Relaxed structures: HfTi2ZrS8

The amount of As in HfTi2ZrS8 was varied, by putting it in place of one S atom (next to 2 Hf and 1 Ti) in cells of 24 and 12 atoms. In each cell the atoms and the lattice relaxed.

HfTi2ZrS8 (P2/m), relaxed in LDA (GPAW):
{"group": "P2/m", "cell": {"a": 5.979, "b": 3.454, "c": 11.034, "beta": 90.45}, "sites": [["Hf", "1e", 0.5, 0.5, 0], ["S", "2m", 0.3241, 0, 0.1312], ["S", "2m", 0.3482, 0, 0.6284], ["S", "2n", 0.154, 0.5, 0.8721], ["S", "2n", 0.1784, 0.5, 0.3678], ["Ti", "1a", 0, 0, 0], ["Ti", "1h", 0.5, 0.5, 0.5], ["Zr", "1c", 0, 0, 0.5]]}

As substituting for S (next to 2 Hf and 1 Ti) in HfTi2ZrS8 (P2/m), 6.25% As, spin-polarized, relaxed in PBE+D3(BJ) (VASP):
24
Lattice="-6.0468 3.4909 -0.0156 6.0468 3.4909 0.0156 -0.0289 3.4909 -11.192" pbc="T T T"
Hf -3.032 5.252 -11.163
Hf -3.032 8.712 -11.163
S 0.916 5.241 -9.775
S 0.916 8.723 -9.775
S -1.978 6.982 -9.723
S 4.075 6.982 -9.715
S 2.082 3.491 -7.022
S 4.95 5.208 -7.033
S -1.096 5.264 -7.048
S 2.054 6.982 -6.992
Zr -0.024 3.491 -5.624
Ti -3.046 5.23 -5.605
Ti 3.001 5.243 -5.589
Zr -0.025 6.982 -5.521
S -2.11 3.491 -4.178
S 1.08 5.201 -4.102
S -4.967 5.272 -4.118
S -2.147 6.982 -4.145
As 1.933 3.491 -1.684
S -4.081 3.491 -1.458
S -0.945 1.727 -1.431
S -0.945 5.255 -1.431
Ti 0.026 3.491 -0.006
Ti 0.001 6.982 -0.022

As substituting for S (next to 2 Hf and 1 Ti) in HfTi2ZrS8 (P2/m), 12.5% As, relaxed in PBE+D3(BJ) (VASP):
12
Lattice="0 -3.4555 0 -6.0682 0 -0.0628 -0.1172 0 -11.2416" pbc="T T T"
Ti -6.15 0 -11.298
Hf -3.08 -1.728 -11.194
S -5.217 -1.728 -9.873
S -2.06 0 -9.751
S -1.154 -1.728 -7.085
S -4.066 0 -7.087
Ti -3.124 -1.728 -5.665
Zr -0.097 0 -5.587
S -5.047 -1.728 -4.167
S -2.221 0 -4.198
As -4.088 0 -1.732
S -0.925 -1.728 -1.43

As substituting for S (next to 2 Hf and 1 Ti) in HfTi2ZrS8 (P2/m), 12.5% As, relaxed in LDA (GPAW):
12
Lattice="0 -3.4152 0 -5.9922 0 -0.0869 -0.1623 0 -11.0545" pbc="T T T"
Ti -6.118 0 -11.131
Hf -3.079 -1.708 -11.027
S -5.197 -1.708 -9.719
S -2.075 0 -9.582
S -1.165 -1.708 -6.988
S -4.043 0 -7
Ti -3.114 -1.708 -5.588
Zr -0.126 0 -5.492
S -5.018 -1.708 -4.099
S -2.238 0 -4.12
As -4.023 0 -1.734
S -0.893 -1.708 -1.421
